Relaxed structures: Ni3Cu3Sn2

Hydrostatic pressure was applied to Ni3Cu3Sn2. The atoms and the lattice relaxed at each pressure.

Ni3Cu3Sn2 (Pmm2), relaxed in PBE (VASP):
{"group": "Pmm2", "cell": {"a": 4.311, "b": 5.436, "c": 4.678}, "sites": [["Cu", "1b", 0, 0.5, 0.7002], ["Cu", "2g", 0, 0.2447, 0.1585], ["Ni", "1c", 0.5, 0, 0.3185], ["Ni", "2h", 0.5, 0.2485, 0.8342], ["Sn", "1a", 0, 0, 0.6628], ["Sn", "1d", 0.5, 0.5, 0.3329]]}

Ni3Cu3Sn2 (Pmm2), at 2 GPa, relaxed in PBE (VASP):
{"group": "Pmm2", "cell": {"a": 4.294, "b": 5.41, "c": 4.653}, "sites": [["Cu", "1b", 0, 0.5, 0.6992], ["Cu", "2g", 0, 0.2451, 0.159], ["Ni", "1c", 0.5, 0, 0.3184], ["Ni", "2h", 0.5, 0.2485, 0.8342], ["Sn", "1a", 0, 0, 0.6631], ["Sn", "1d", 0.5, 0.5, 0.333]]}

Ni3Cu3Sn2 (Pmm2), at 4 GPa, relaxed in PBE (VASP):
{"group": "Pmm2", "cell": {"a": 4.278, "b": 5.385, "c": 4.629}, "sites": [["Cu", "1b", 0, 0.5, 0.6983], ["Cu", "2g", 0, 0.2455, 0.1594], ["Ni", "1c", 0.5, 0, 0.3184], ["Ni", "2h", 0.5, 0.2485, 0.8341], ["Sn", "1a", 0, 0, 0.6633], ["Sn", "1d", 0.5, 0.5, 0.333]]}

Ni3Cu3Sn2 (Pmm2), at 6 GPa, relaxed in PBE (VASP):
{"group": "Pmm2", "cell": {"a": 4.263, "b": 5.363, "c": 4.608}, "sites": [["Cu", "1b", 0, 0.5, 0.6976], ["Cu", "2g", 0, 0.2458, 0.1597], ["Ni", "1c", 0.5, 0, 0.3183], ["Ni", "2h", 0.5, 0.2485, 0.8341], ["Sn", "1a", 0, 0, 0.6635], ["Sn", "1d", 0.5, 0.5, 0.3331]]}
